HfSnGe2Si2N8 (P1)

HfSnGe2Si2N8 was derived from SnGeSiN4 (Cc; itself made from Si3N4 by substitution) by replacing 50% of the Sn by Hf in an ordered pattern.

Method
The geometry is from PBEsol (VASP, 520 eV cutoff). Single-point runs followed with the hybrid HSE06@PBE (GPAW). Values from the machine-learned potential PET-OMAD-S follow a separate relaxation.

Computing times, on virtual CPUs of a shared Intel Xeon server
Method | k-points | One run
PBEsol (VASP) | 5×5×5 | not given
r2SCAN (VASP) | 5×5×5 | not given
HSE06@PBE (GPAW) | 3×3×3 | 4.5 min on 4 CPUs
PET-OMAD-S | n/a | under 1 s on 1 CPU
One run is the wall time to compute the 14-atom cell from scratch, at fixed geometry with those k-points, plus any analysis of its bands, orbitals and charges, which differs between methods.

Structure
The crystal is triclinic, P1 (No. 1), with a = 5.789 Å, b = 5.833 Å, c = 6.042 Å, α = 111.3°, β = 108.7°, γ = 104.9°. Its sites are N (0.004, 0.955, 0.908), (0.033, 0.539, 0.055), (0.412, 0.520, 0.561), (0.552, 0.990, 0.029), (0.872, 0.481, 0.462), (0.484, 0.459, 0.982), (0.015, 0.034, 0.448), (0.561, 0.066, 0.544); Si (0.376, 0.251, 0.636), (0.752, 0.141, 0.369); Ge (0.858, 0.635, 0.241), (0.656, 0.897, 0.762); Hf (0.171, 0.688, 0.849); Sn (0.255, 0.346, 0.154).

Properties
Property | Method and value
Band gap (eV) | PBEsol gives 1.53, HSE06@PBE gives 2.83
Formation energy (eV/atom) | PBEsol gives −0.569, PET-OMAD-S gives −0.562
Volume per atom (Å³) | PBEsol gives 11.65, PET-OMAD-S gives 11.66
Mean static permittivity | PBEsol gives 15.2

In PBEsol the gap is indirect; the valence edge is mainly N p. In GPAW, PBEsol gives a formation energy of −0.500 eV/atom.

Stability
At 0 K, PBEsol finds no imaginary vibration at the zone centre. Its PBEsol energy of mixing from SnGeSiN4 and HfGeSiN4 in the Cc structure is +19 meV/atom.